Relaxed structures: MgSc4CdAl2

In MgSc4CdAl2, one Mg atom in 4 was replaced by Li, Ag or In. All runs used one cell of 32 atoms, in which the atoms and the lattice relaxed.

Li substituting for Mg in MgSc4CdAl2 (R-3m), 1 in 4, relaxed in LDA:
{"group": "R-3m", "cell": {"a": 9.563, "c": 23.475}, "sites": [["Al", "6c", 0, 0, 0.247], ["Al", "18h", 0.0011, 0.5006, 0.7525], ["Cd", "3a", 0, 0, 0], ["Cd", "9e", 0, 0.5, 0], ["Li", "3b", 0, 0, 0.5], ["Mg", "9d", 0, 0.5, 0.5], ["Sc", "6c", 0, 0, 0.124], ["Sc", "6c", 0, 0, 0.3762], ["Sc", "18h", 0.001, 0.5005, 0.3741], ["Sc", "18h", 0.0067, 0.5034, 0.1246]]}

Ag substituting for Mg in MgSc4CdAl2 (R-3m), 1 in 4, relaxed in LDA:
{"group": "R-3m", "cell": {"a": 9.57, "c": 23.458}, "sites": [["Ag", "3b", 0, 0, 0.5], ["Al", "6c", 0, 0, 0.2472], ["Al", "18h", 0.0052, 0.5026, 0.7515], ["Cd", "3a", 0, 0, 0], ["Cd", "9e", 0, 0.5, 0], ["Mg", "9d", 0, 0.5, 0.5], ["Sc", "6c", 0, 0, 0.1246], ["Sc", "6c", 0, 0, 0.376], ["Sc", "18h", 0.0023, 0.5011, 0.3741], ["Sc", "18h", 0.0062, 0.5031, 0.1245]]}

In substituting for Mg in MgSc4CdAl2 (R-3m), 1 in 4, relaxed in LDA:
{"group": "R-3m", "cell": {"a": 9.582, "c": 23.492}, "sites": [["Al", "6c", 0, 0, 0.2473], ["Al", "18h", 0.0048, 0.5024, 0.7516], ["Cd", "3a", 0, 0, 0], ["Cd", "9e", 0, 0.5, 0], ["In", "3b", 0, 0, 0.5], ["Mg", "9d", 0, 0.5, 0.5], ["Sc", "6c", 0, 0, 0.1243], ["Sc", "6c", 0, 0, 0.3739], ["Sc", "18h", 0.0004, 0.5002, 0.8763], ["Sc", "18h", 0.0011, 0.5006, 0.374]]}
